Relaxed structures: Sb2Te3

One point defect at a time was put into Sb2Te3: Sb vacancy; Sb interstitial. The perfect cell has 35 atoms. Its lattice was held, and the atoms relaxed.

Sb2Te3 (R-3m), relaxed in r2SCAN+D3(BJ) (VASP):
{"group": "R-3m", "cell": {"a": 4.28, "c": 30.921}, "sites": [["Sb", "6c", 0, 0, 0.397], ["Te", "3a", 0, 0, 0], ["Te", "6c", 0, 0, 0.215]]}

Sb2Te3 (R-3m), relaxed in rev-vdW-DF2 (VASP):
{"group": "R-3m", "cell": {"a": 4.319, "c": 30.323}, "sites": [["Sb", "6c", 0, 0, 0.3984], ["Te", "3a", 0, 0, 0], ["Te", "6c", 0, 0, 0.2119]]}

A neutral Sb vacancy in Sb2Te3 (R-3m), 35-atom cell, spin-polarized, relaxed in r2SCAN+D3(BJ) (VASP):
{"group": "R3", "cell": {"a": 11.324, "c": 30.921}, "sites": [["Sb", "3a", 0, 0, 0.2548], ["Sb", "9b", 0.0335, 0.7993, 0.9178], ["Sb", "9b", 0.057, 0.8119, 0.1254], ["Sb", "9b", 0.1363, 0.4219, 0.4581], ["Sb", "9b", 0.1394, 0.4263, 0.2559], ["Te", "3a", 0, 0, 0.0727], ["Te", "3a", 0, 0, 0.644], ["Te", "3a", 0, 0, 0.8592], ["Te", "9b", 0.0419, 0.8046, 0.7382], ["Te", "9b", 0.0478, 0.8134, 0.5239], ["Te", "9b", 0.0482, 0.8109, 0.3094], ["Te", "9b", 0.1413, 0.4294, 0.8579], ["Te", "9b", 0.1428, 0.4307, 0.0742], ["Te", "9b", 0.144, 0.4303, 0.6424]]}

A neutral Sb vacancy in Sb2Te3 (R-3m), 35-atom cell, spin-polarized, relaxed in rev-vdW-DF2 (VASP):
{"group": "R3", "cell": {"a": 11.428, "c": 30.323}, "sites": [["Sb", "3a", 0, 0, 0.8865], ["Sb", "9b", 0.0453, 0.2392, 0.5525], ["Sb", "9b", 0.0482, 0.2443, 0.3528], ["Sb", "9b", 0.1328, 0.7015, 0.8897], ["Sb", "9b", 0.1439, 0.7222, 0.6853], ["Te", "3a", 0, 0, 0.0729], ["Te", "3a", 0, 0, 0.2844], ["Te", "3a", 0, 0, 0.4964], ["Te", "9b", 0.0454, 0.2362, 0.1634], ["Te", "9b", 0.046, 0.2347, 0.7395], ["Te", "9b", 0.0469, 0.2377, 0.9518], ["Te", "9b", 0.1384, 0.7104, 0.0745], ["Te", "9b", 0.1439, 0.7144, 0.4969], ["Te", "9b", 0.1486, 0.7145, 0.2858]]}

A neutral Sb interstitial in Sb2Te3 (R-3m), 35-atom cell, relaxed in r2SCAN+D3(BJ) (VASP):
36
Lattice="8.5601 -7.4132 0 -2.14 -11.1199 0 -2.14 6.1777 -10.3069" pbc="T T T"
Te -2.138 -1.24 -10.273
Sb 4.119 -9.747 -8.457
Sb 2.07 -6.088 -8.451
Sb 0.127 -2.422 -8.456
Sb -2.135 -6.276 -8.43
Sb 4.36 -2.466 -8.405
Sb -2.142 1.236 -8.384
Sb 2.025 1.217 -8.438
Te 2.016 -11.079 -6.754
Te -0.02 -7.507 -6.756
Te 4.133 -7.28 -6.761
Te 6.451 -3.669 -6.665
Te 2.247 -3.647 -6.722
Te -0.033 -0.008 -6.674
Te -1.304 -4.156 -6.507
Sb 4.928 -10.303 -5.745
Te -2.167 -8.564 -3.711
Te 2.148 -8.631 -3.717
Te 6.457 -8.572 -3.671
Te 4.242 -4.951 -3.688
Te 2.074 -1.2 -3.729
Te 4.242 -12.449 -3.6
Te 0.059 -4.954 -3.529
Sb 0.007 -9.9 -2.078
Sb 2.081 -13.658 -1.991
Sb 2.167 -6.253 -1.955
Sb 6.453 -6.085 -2.006
Sb 6.461 -13.614 -1.923
Sb 4.282 -9.891 -1.94
Sb 0.044 -2.396 -1.941
Te 4.123 -14.747 -0.077
Te 2.08 -11.066 -0.113
Te 4.367 -7.436 -0.07
Te 6.409 -11.096 -0.029
Te -2.104 -11.025 -0.033
Te 2.062 -3.733 -0.034

A neutral Sb interstitial in Sb2Te3 (R-3m), 35-atom cell, relaxed in rev-vdW-DF2 (VASP):
36
Lattice="8.6387 -7.4814 0 -2.1597 -11.2221 0 -2.1597 6.2345 -10.1076" pbc="T T T"
Te -2.133 -1.276 -10.065
Sb 4.117 -9.861 -8.387
Sb 2.038 1.269 -8.259
Sb -2.165 -6.334 -8.239
Sb 2.06 -6.131 -8.233
Sb 4.402 -2.518 -8.181
Sb 0.142 -2.412 -8.25
Sb -2.167 1.241 -8.158
Te 2.004 -11.194 -6.579
Te 4.175 -7.365 -6.574
Te -0.003 -7.548 -6.526
Te 2.252 -3.698 -6.475
Te -0.013 0.011 -6.458
Te 6.523 -3.729 -6.438
Te -1.369 -4.158 -6.343
Sb 4.885 -10.353 -5.609
Te 2.065 -1.206 -3.771
Te 2.194 -8.735 -3.706
Te -2.155 -8.644 -3.733
Te 4.279 -4.997 -3.71
Te 4.317 -12.579 -3.567
Te 6.521 -8.627 -3.628
Te 0.128 -5.043 -3.537
Sb 0.004 -9.994 -2.076
Sb 2.024 -13.758 -2.019
Sb 6.507 -6.086 -2.013
Sb 0.031 -2.452 -1.954
Sb 6.563 -13.749 -1.918
Sb 4.336 -9.989 -1.893
Sb 2.233 -6.336 -1.929
Te 4.138 -14.825 -0.108
Te 2.092 -11.173 -0.1
Te 2.08 -3.774 -0.054
Te -2.129 -11.164 -0.035
Te 6.496 -11.217 -0.024
Te 4.459 -7.495 -0.04
